Crystal record: Ta3RuVN5 (P3m1)

Ta3RuVN5 was modelled from Ta3NbVN5 (P3m1; itself made from TaN by substitution) by replacing Nb by Ru.

How was it computed?
Structure relaxed by r2SCAN in a DFT program. Relaxed separately: the hybrid HSE06, PBEsol and the machine-learned potential MACE-MPA-0.

Computing times, on virtual CPUs of a shared Intel Xeon server
Method | k-points | One run
r2SCAN | 13×13×2 | 1.7 min on 1 CPU
PBEsol | 13×13×2 | 73 s on 1 CPU
r2SCAN+SOC | 13×13×2 | 2.7 min on 1 CPU
HSE06 | 12×12×2 | 97 s on 4 CPUs
HISS | 12×12×2 | 96 s on 4 CPUs
MACE-MPA-0 | n/a | under 1 s on 1 CPU
PBEsol+DMFT (w2dynamics) | 16×16×4 | not given
One run is the wall time to compute the 10-atom cell from scratch, at fixed geometry with those k-points, plus any analysis of its bands, orbitals and charges, which differs between methods. DMFT's k-points and times are for primitive cells, which can have fewer atoms, and one run covers its bands and all the iterations of its loop.

A machine-learned potential finds that this structure, once disturbed, distorts and gains at least 54 meV per atom. HSE06 tends to make a metal's bands too wide and its moments too large, so a GGA is often nearer to measurement. The density of states is a broadened average over interpolated bands, and can be 20% or more from the value at the Fermi level itself. A review of the runs doubts the volume per atom and density of states from HISS, as this method may have relaxed the cell to another structure than the given one.

What does the calculation predict?
Method | Formation energy (eV/atom) | Volume per atom (Å³) | Density of states at E_F (states/eV per atom) | Highest phonon at Γ (cm⁻¹)
r2SCAN | −0.826 | 10.32 | 0.39 | n/a
HSE06 | −0.723 | 10.20 | 0.25 | n/a
PBEsol | −0.852 | 10.15 | 0.39 | 637
MACE-MPA-0 | −0.694 | 10.44 | n/a | 534

It has no band gap in r2SCAN, and the states at the Fermi level are mainly Ru d and Ta d. It has none in HSE06 or HISS either. Dynamical mean-field theory (PBEsol+DMFT in w2dynamics; U = 4.8 eV and J = 0.62 eV on Ru d; U = 5.8 eV and J = 0.64 eV on V d; a static U of 6 eV on N p) describes the paramagnet at 600 K. Such results depend on U and J, and some true Mott insulators stay metals. The paramagnet is a Fermi liquid. It has a mass enhancement of 1.4 and no large unscreened d moment.

What is known of its stability?
At 0 K, PBEsol finds it unstable, with imaginary vibration at the zone centre (down to 175i cm⁻¹).

Where are the atoms?
data_Ta3RuVN5
_symmetry_space_group_name_H-M 'P3m1'
_symmetry_Int_Tables_number 156
_cell_length_a 2.907
_cell_length_b 2.907
_cell_length_c 14.112
_cell_angle_alpha 90
_cell_angle_beta 90
_cell_angle_gamma 120
loop_
_atom_site_label
_atom_site_fract_x
_atom_site_fract_y
_atom_site_fract_z
N1 0 0 0.9849
N2 0 0 0.2112
N3 0 0 0.4046
N4 0 0 0.6077
N5 0 0 0.7914
V1 0.3333 0.6667 0.7006
Ru1 0.3333 0.6667 0.0977
Ta1 0.3333 0.6667 0.2992
Ta2 0.3333 0.6667 0.5063
Ta3 0.3333 0.6667 0.8963